Relaxed structures: AlBNAs

One point defect at a time was put into strained AlBNAs: N vacancy; Al-on-As antisite; H interstitial. The perfect cell has 36 atoms. Its lattice was held, and the atoms relaxed.

AlBNAs (Cm), under -1.5% of biaxial strain in the (10-10) plane (on the ordered crystal's own axes), relaxed in PBEsol (Quantum ESPRESSO):
{"group": "Cm", "cell": {"a": 5.667, "b": 3.2, "c": 5.675, "beta": 109.87}, "sites": [["Al", "2a", 0.4815, 0.5, 0.9462], ["As", "2a", 0.1341, 0, 0.4018], ["B", "2a", 0.0174, 0.5, 0.5539], ["N", "2a", 0.117, 0.5, 0.8481]]}

A neutral Al-on-As antisite in AlBNAs (Cm), under -1.5% of biaxial strain in the (10-10) plane (on the ordered crystal's own axes), 36-atom cell, relaxed in PBEsol (Quantum ESPRESSO):
36
Lattice="-5.3342 -4.8001 -0.9246 5.3342 -4.8001 0.9246 -5.366 0 7.5755" pbc="T T T"
As -2.121 -6.45 0.001
As -2.121 -3.15 0.001
Al 3.234 -4.8 0.917
N -4.453 -4.8 0.983
B -2.923 -4.8 0.979
Al -5.071 -6.374 1.907
N 0.732 -6.42 1.893
B 2.265 -6.431 1.915
Al -5.071 -3.226 1.907
N 0.732 -3.18 1.893
B 2.265 -3.17 1.915
As -2.167 -8.026 2.818
Al 0.283 -4.8 2.843
As -2.167 -1.574 2.818
As -2.129 -4.8 2.857
N -4.533 -6.405 3.786
B -2.981 -6.4 3.789
N -4.533 -3.195 3.786
B -2.981 -3.2 3.789
As -7.473 -4.8 4.735
Al -5.069 -4.8 4.726
N 0.794 -4.8 4.718
B 2.347 -4.8 4.727
Al -5.054 -8.01 4.76
Al -5.054 -1.59 4.76
As -2.151 -6.376 5.692
As -2.151 -3.224 5.692
N -4.481 -7.983 6.61
B -2.939 -7.995 6.617
Al -10.381 -4.8 6.649
N -4.632 -4.8 6.6
B -3.085 -4.8 6.588
N -4.481 -1.617 6.61
B -2.939 -1.605 6.617
Al -5.061 -6.417 7.574
Al -5.061 -3.183 7.574

A neutral H interstitial in AlBNAs (Cm), under -1.5% of biaxial strain in the (10-10) plane (on the ordered crystal's own axes), 36-atom cell, relaxed in PBEsol (Quantum ESPRESSO):
37
Lattice="-5.3342 -4.8001 -0.9246 5.3342 -4.8001 0.9246 -5.366 0 7.5755" pbc="T T T"
Al -5.08 -4.924 -0.851
As -2.163 -6.4 0.001
As -2.149 -3.201 -0.019
Al 0.255 -3.076 0.073
As 3.185 -4.799 0.905
H -0.388 -1.6 0.939
B -2.967 -4.771 0.98
N -4.485 -4.715 1.016
Al -5.094 -6.4 1.775
N 0.778 -6.4 1.878
B 2.327 -6.4 1.878
N 0.849 -3.285 1.941
Al -5.054 -3.178 1.933
B 2.368 -3.229 1.904
As -2.142 -8 2.848
As -2.142 -4.801 2.848
As -2.171 -1.6 2.835
Al 0.28 -4.822 2.858
N -4.563 -6.4 3.761
B -3.021 -6.4 3.787
N -4.548 -3.199 3.796
B -2.999 -3.197 3.8
Al -5.069 -7.999 4.747
As -7.486 -4.787 4.737
Al -5.069 -4.801 4.747
N 0.786 -4.801 4.72
B 2.335 -4.803 4.725
Al -5.079 -1.6 4.727
As -2.191 -6.4 5.67
As -2.152 -3.213 5.662
N -4.499 -1.6 6.523
N -4.584 -8.027 6.636
B -3.045 -8.013 6.634
N -4.584 -4.774 6.636
B -3.045 -4.787 6.634
B -2.981 -1.6 6.596
Al -5.097 -6.4 7.574
